Relaxed structures: Ni3Cu3Sn2

In Ni3Cu3Sn2, one Cu atom in 12 (site 2 of 2) was replaced by Zn, Ag or Pt. All runs used one cell of 32 atoms, in which the atoms and the lattice relaxed.

Ni3Cu3Sn2 (Pmm2), relaxed in r2SCAN:
{"group": "Pmm2", "cell": {"a": 4.294, "b": 5.368, "c": 4.569}, "sites": [["Cu", "1b", 0, 0.5, 0.3056], ["Cu", "2h", 0.5, 0.2458, 0.1632], ["Ni", "1c", 0.5, 0, 0.6801], ["Ni", "2g", 0, 0.2481, 0.8352], ["Sn", "1a", 0, 0, 0.3407], ["Sn", "1d", 0.5, 0.5, 0.677]]}

Zn substituting for Cu (site 2 of 2) in Ni3Cu3Sn2 (Pmm2), 1 in 12, relaxed in PBEsol:
{"group": "Imm2", "cell": {"a": 8.554, "b": 10.74, "c": 9.126}, "sites": [["Cu", "2a", 0, 0, 0.1527], ["Cu", "2a", 0, 0, 0.6526], ["Cu", "2b", 0, 0.5, 0.1523], ["Cu", "8e", 0.2484, 0.3732, 0.0811], ["Cu", "8e", 0.2493, 0.1283, 0.0819], ["Ni", "4d", 0, 0.1255, 0.9189], ["Ni", "4d", 0, 0.1273, 0.4187], ["Ni", "4d", 0, 0.373, 0.4194], ["Ni", "4d", 0, 0.3754, 0.9147], ["Ni", "8e", 0.2498, 0.2502, 0.3405], ["Sn", "4c", 0.2458, 0, 0.3393], ["Sn", "4c", 0.2498, 0.5, 0.3379], ["Sn", "4d", 0, 0.2454, 0.6719], ["Sn", "4d", 0, 0.2505, 0.1708], ["Zn", "2b", 0, 0.5, 0.645]]}

Zn substituting for Cu (site 2 of 2) in Ni3Cu3Sn2 (Pmm2), 1 in 12, relaxed in r2SCAN:
{"group": "Imm2", "cell": {"a": 8.598, "b": 10.802, "c": 9.135}, "sites": [["Cu", "2a", 0, 0, 0.1525], ["Cu", "2a", 0, 0, 0.6522], ["Cu", "2b", 0, 0.5, 0.152], ["Cu", "8e", 0.2483, 0.3729, 0.0818], ["Cu", "8e", 0.2493, 0.1285, 0.0826], ["Ni", "4d", 0, 0.1255, 0.9182], ["Ni", "4d", 0, 0.1273, 0.4179], ["Ni", "4d", 0, 0.3731, 0.419], ["Ni", "4d", 0, 0.3754, 0.9137], ["Ni", "8e", 0.2497, 0.2504, 0.3405], ["Sn", "4c", 0.2457, 0, 0.3404], ["Sn", "4c", 0.2499, 0.5, 0.3391], ["Sn", "4d", 0, 0.2454, 0.6711], ["Sn", "4d", 0, 0.2505, 0.17], ["Zn", "2b", 0, 0.5, 0.6449]]}

Ag substituting for Cu (site 2 of 2) in Ni3Cu3Sn2 (Pmm2), 1 in 12, relaxed in PBEsol:
{"group": "Imm2", "cell": {"a": 8.57, "b": 10.775, "c": 9.15}, "sites": [["Ag", "2b", 0, 0.5, 0.6527], ["Cu", "2a", 0, 0, 0.152], ["Cu", "2a", 0, 0, 0.6537], ["Cu", "2b", 0, 0.5, 0.1533], ["Cu", "8e", 0.2473, 0.132, 0.0793], ["Cu", "8e", 0.2488, 0.3744, 0.0827], ["Ni", "4d", 0, 0.1252, 0.9182], ["Ni", "4d", 0, 0.1263, 0.4187], ["Ni", "4d", 0, 0.3696, 0.4119], ["Ni", "4d", 0, 0.3729, 0.9202], ["Ni", "8e", 0.249, 0.2518, 0.8396], ["Sn", "4c", 0.2452, 0, 0.3406], ["Sn", "4c", 0.249, 0.5, 0.3399], ["Sn", "4d", 0, 0.2449, 0.6712], ["Sn", "4d", 0, 0.2495, 0.1703]]}

Ag substituting for Cu (site 2 of 2) in Ni3Cu3Sn2 (Pmm2), 1 in 12, relaxed in r2SCAN:
{"group": "Imm2", "cell": {"a": 8.616, "b": 10.845, "c": 9.156}, "sites": [["Ag", "2b", 0, 0.5, 0.6519], ["Cu", "2a", 0, 0, 0.1518], ["Cu", "2a", 0, 0, 0.6537], ["Cu", "2b", 0, 0.5, 0.1532], ["Cu", "8e", 0.2473, 0.1327, 0.0798], ["Cu", "8e", 0.2487, 0.3744, 0.0838], ["Ni", "4d", 0, 0.1251, 0.9174], ["Ni", "4d", 0, 0.1261, 0.4179], ["Ni", "4d", 0, 0.3692, 0.4107], ["Ni", "4d", 0, 0.3728, 0.9196], ["Ni", "8e", 0.2489, 0.2521, 0.8394], ["Sn", "4c", 0.2452, 0, 0.3421], ["Sn", "4c", 0.2489, 0.5, 0.3415], ["Sn", "4d", 0, 0.2447, 0.6703], ["Sn", "4d", 0, 0.2494, 0.1694]]}

Pt substituting for Cu (site 2 of 2) in Ni3Cu3Sn2 (Pmm2), 1 in 12, relaxed in PBEsol:
{"group": "Imm2", "cell": {"a": 8.559, "b": 10.722, "c": 9.164}, "sites": [["Cu", "2a", 0, 0, 0.1532], ["Cu", "2a", 0, 0, 0.6513], ["Cu", "2b", 0, 0.5, 0.1537], ["Cu", "8e", 0.2476, 0.1294, 0.0788], ["Cu", "8e", 0.2498, 0.1265, 0.5815], ["Ni", "4d", 0, 0.1257, 0.919], ["Ni", "4d", 0, 0.1266, 0.4176], ["Ni", "4d", 0, 0.3723, 0.9225], ["Ni", "4d", 0, 0.3735, 0.4125], ["Ni", "8e", 0.2496, 0.2506, 0.8401], ["Pt", "2b", 0, 0.5, 0.6572], ["Sn", "4c", 0.2485, 0, 0.3392], ["Sn", "4c", 0.2488, 0, 0.8374], ["Sn", "4d", 0, 0.2477, 0.6721], ["Sn", "4d", 0, 0.2498, 0.1709]]}

Pt substituting for Cu (site 2 of 2) in Ni3Cu3Sn2 (Pmm2), 1 in 12, relaxed in r2SCAN:
{"group": "Imm2", "cell": {"a": 8.603, "b": 10.776, "c": 9.181}, "sites": [["Cu", "2a", 0, 0, 0.153], ["Cu", "2a", 0, 0, 0.6509], ["Cu", "2b", 0, 0.5, 0.1536], ["Cu", "8e", 0.2474, 0.1296, 0.0792], ["Cu", "8e", 0.2497, 0.1268, 0.5821], ["Ni", "4d", 0, 0.1256, 0.9182], ["Ni", "4d", 0, 0.1265, 0.4169], ["Ni", "4d", 0, 0.372, 0.9225], ["Ni", "4d", 0, 0.3737, 0.4119], ["Ni", "8e", 0.2494, 0.2507, 0.8399], ["Pt", "2b", 0, 0.5, 0.6578], ["Sn", "4c", 0.2487, 0, 0.8382], ["Sn", "4c", 0.2488, 0, 0.3403], ["Sn", "4d", 0, 0.248, 0.6713], ["Sn", "4d", 0, 0.2498, 0.1704]]}
